Monoclinic Lu5HfN6 from first principles

Lu5HfN6 was modelled from Sc5HfN6 (C2/m) by replacing Sc by Lu.

How was it computed?
VASP relaxed the cell in r2SCAN, with PBE PAW potentials (N, Lu, Hf_pv), a 520 eV cutoff, Gaussian smearing of 0.1 eV. A copy was also relaxed with PBEsol (VASP) and the machine-learned potential PET-OMat-S.

Computing times, on virtual CPUs of a shared Intel Xeon server
Method | k-points | One run
r2SCAN (VASP) | 7×7×6 | not given
r2SCAN (GPAW) | 7×7×6 | 31 min on 8 CPUs
PBEsol (VASP) | 7×7×6 | not given
MS-B86bl (VASP) | 7×7×6 | not given
HSE06 (VASP) | 6×6×6 | not given
PET-OMat-S | n/a | under 1 s on 1 CPU
One run is the wall time to compute the 12-atom cell from scratch, at fixed geometry with those k-points, plus any analysis of its bands, orbitals and charges, which differs between methods. HSE06 (VASP) takes its exact exchange from every second k-point along each axis.

The density of states is a broadened average over interpolated bands, and can be 20% or more from the value at the Fermi level itself.

Where are the atoms?
The crystal is monoclinic (C2/m). Its primitive cell in POSCAR format:
Lu5HfN6
1.0
2.8767 -4.9806 -0.0003
2.8767 4.9806 -0.0003
-1.9199 0 5.4223
N Lu Hf
6 5 1
Direct
0.2592 0.2592 0.7432
0.7408 0.7408 0.2568
0.9028 0.581 0.7429
0.0972 0.419 0.2571
0.419 0.0972 0.2571
0.581 0.9028 0.7429
0 0 0
0.6668 0.3332 0
0.3332 0.6668 0
0.8335 0.1665 0.5
0.1665 0.8335 0.5
0.5 0.5 0.5

What does the calculation predict?
Formation energy (eV/atom): r2SCAN gives −2.120, PBEsol gives −2.005, PET-OMat-S gives −1.954
Volume per atom (Å³): r2SCAN gives 12.95, PBEsol gives 12.67, PET-OMat-S gives 12.99
Bulk modulus (GPa): PET-OMat-S gives 192
Density of states within 0.4 eV of E_F (states/eV per atom): r2SCAN gives 0.11, PBEsol gives 0.11

It has no band gap in r2SCAN. It has none in HSE06 either.

What is known of its stability?
At 0 K, PET-OMat-S finds no imaginary vibration at the zone centre.